Relaxed structures: ZrSSe

In ZrSSe, one S atom in 8 was replaced by P or Sb. All runs used one cell of 24 atoms, in which the atoms and the lattice relaxed.

ZrSSe (P63mc), relaxed in r2SCAN+D3(BJ) (VASP):
{"group": "P6_3mc", "cell": {"a": 3.628, "c": 12.666}, "sites": [["S", "2b", "1/3", "2/3", 0.8743], ["Se", "2b", "1/3", "2/3", 0.6195], ["Zr", "2b", "1/3", "2/3", 0.2563]]}

P substituting for S in ZrSSe (P63mc), 1 in 8, relaxed in r2SCAN+D3(BJ) (VASP):
{"group": "P3m1", "cell": {"a": 7.356, "c": 12.443}, "sites": [["P", "1a", 0, 0, 0.1605], ["S", "1c", "2/3", "1/3", 0.6244], ["S", "3d", 0.1661, 0.3321, 0.624], ["S", "3d", 0.5032, 0.0063, 0.1217], ["Se", "1a", 0, 0, 0.3522], ["Se", "1c", "2/3", "1/3", 0.8811], ["Se", "3d", 0.166, 0.3321, 0.8813], ["Se", "3d", 0.5007, 0.0013, 0.3854], ["Zr", "1a", 0, 0, 0.7424], ["Zr", "1c", "2/3", "1/3", 0.2489], ["Zr", "3d", 0.1836, 0.3672, 0.2415], ["Zr", "3d", 0.5002, 0.0005, 0.743]]}

P substituting for S in ZrSSe (P63mc), 1 in 8, relaxed in PBE+D3(BJ) (VASP):
{"group": "P3m1", "cell": {"a": 7.316, "c": 12.002}, "sites": [["P", "1a", 0, 0, 0.1533], ["S", "1c", "2/3", "1/3", 0.6198], ["S", "3d", 0.1656, 0.3312, 0.6196], ["S", "3d", 0.5055, 0.011, 0.1176], ["Se", "1a", 0, 0, 0.3553], ["Se", "1c", "2/3", "1/3", 0.8863], ["Se", "3d", 0.0024, 0.5012, 0.3914], ["Se", "3d", 0.1659, 0.3319, 0.8872], ["Zr", "1a", 0, 0, 0.7414], ["Zr", "1c", "2/3", "1/3", 0.2519], ["Zr", "3d", 0.1833, 0.3667, 0.2392], ["Zr", "3d", 0.5003, 0.0005, 0.7422]]}

Sb substituting for S in ZrSSe (P63mc), 1 in 8, relaxed in r2SCAN+D3(BJ) (VASP):
{"group": "P3m1", "cell": {"a": 7.385, "c": 12.375}, "sites": [["S", "1c", "2/3", "1/3", 0.6284], ["S", "3d", 0.168, 0.336, 0.6261], ["S", "3d", 0.5022, 0.0045, 0.1237], ["Sb", "1a", 0, 0, 0.1136], ["Se", "1a", 0, 0, 0.3437], ["Se", "1c", "2/3", "1/3", 0.886], ["Se", "3d", 0.1634, 0.3268, 0.8835], ["Se", "3d", 0.5016, 0.0032, 0.3884], ["Zr", "1a", 0, 0, 0.7371], ["Zr", "1c", "2/3", "1/3", 0.2491], ["Zr", "3d", 0.1842, 0.3683, 0.2448], ["Zr", "3d", 0.5007, 0.0013, 0.7476]]}

Sb substituting for S in ZrSSe (P63mc), 1 in 8, relaxed in PBE+D3(BJ) (VASP) (doubtful: this method may have relaxed the cell to another structure than the given one):
{"group": "P3m1", "cell": {"a": 7.297, "c": 11.956}, "sites": [["S", "1c", "2/3", "1/3", 0.625], ["S", "3d", 0.0059, 0.503, 0.1188], ["S", "3d", 0.1708, 0.3416, 0.6211], ["Sb", "1a", 0, 0, 0.0942], ["Se", "1a", 0, 0, 0.3651], ["Se", "1c", "2/3", "1/3", 0.8943], ["Se", "3d", 0.1599, 0.3197, 0.8884], ["Se", "3d", 0.5041, 0.0081, 0.3916], ["Zr", "1a", 0, 0, 0.7289], ["Zr", "1c", "2/3", "1/3", 0.2358], ["Zr", "3d", 0.1772, 0.3545, 0.249], ["Zr", "3d", 0.5011, 0.0022, 0.75]]}
